Computed properties of MoZnSb (I4mm)

MoZnSb was modelled from MoAlSb (I4mm) by replacing Al by Zn.

How was it computed?
Structure relaxed by r2SCAN in our DFT code. Relaxed separately: PBEsol (our DFT code).

Computing times, on virtual CPUs of a shared AMD EPYC server
Method | k-points | One run
r2SCAN (our DFT code) | 11×11×11 | 38 s on 1 CPU
PBEsol (our DFT code) | 11×11×11 | 28 s on 1 CPU
TM (VASP) | 11×11×11 | not given
r2SCAN+D3(BJ)+SOC (our DFT code) | 11×11×11 | 76 s on 1 CPU
HSE06 (our DFT code) | 9×9×9 | 36 s on 4 CPUs
One run is the wall time to compute the 3-atom cell from scratch, at fixed geometry with those k-points, plus any analysis of its bands, orbitals and charges, which differs between methods.

The plasma energy is the unscreened one, from the bands' slopes on the Fermi surface, which was sampled on a fine grid of its own, and not on the k-mesh. It is not the plasmon's energy, which is shifted by transitions between bands. Among metals that have been measured, Drude fits to optical data mostly come within 10% of such values for simple and noble metals. They are up to about 40% lower for transition metals and their compounds, and lower still for strongly correlated ones. The mean over directions is a root mean square. The resistivity is only the part that phonons cause in a perfect, ordered crystal, by the Boltzmann equation with harmonic phonons and no thermal expansion. In tests, half of 74 compounds measured 1.1 to 2 times r2SCAN's value, or 1.2 to 2.1 times PBEsol's, in part from their defects. A quarter measured more, carbides often several times as much, and a few about a third less than was computed. With a mean free path under about 3 nm a real metal's resistivity begins to saturate. That is left out, and may be why PBEsol puts titanium's and vanadium's about 25% high. Vanadium's is 60% high in r2SCAN, which makes its coupling too strong. The mean over directions is the inverse of the mean conductivity, and is near a polycrystal's value.

Where are the atoms?
data_MoZnSb
_symmetry_space_group_name_H-M 'I4mm'
_symmetry_Int_Tables_number 107
_cell_length_a 3.416
_cell_length_b 3.416
_cell_length_c 8.776
_cell_angle_alpha 90
_cell_angle_beta 90
_cell_angle_gamma 90
loop_
_atom_site_label
_atom_site_fract_x
_atom_site_fract_y
_atom_site_fract_z
Zn1 0 0 0.659
Mo1 0 0 0.9989
Sb1 0 0 0.3356

What does the calculation predict?
Property | r2SCAN | PBEsol
Formation energy (eV/atom) | 0.180 | 0.123
Volume per atom (Å³) | 17.06 | 16.75
Resistivity from phonons at 300 K (mean over directions), in μΩ cm | 68.3 | 58.6
Drude plasma energy (mean over directions), in eV | 3.26 | 3.31

It has no band gap in r2SCAN, and the states at the Fermi level are mainly Mo d. It has none in HSE06 either.

What is known of its stability?
At 0 K, r2SCAN finds no imaginary vibration in a supercell of 192 atoms. In r2SCAN it is unstable against its elements.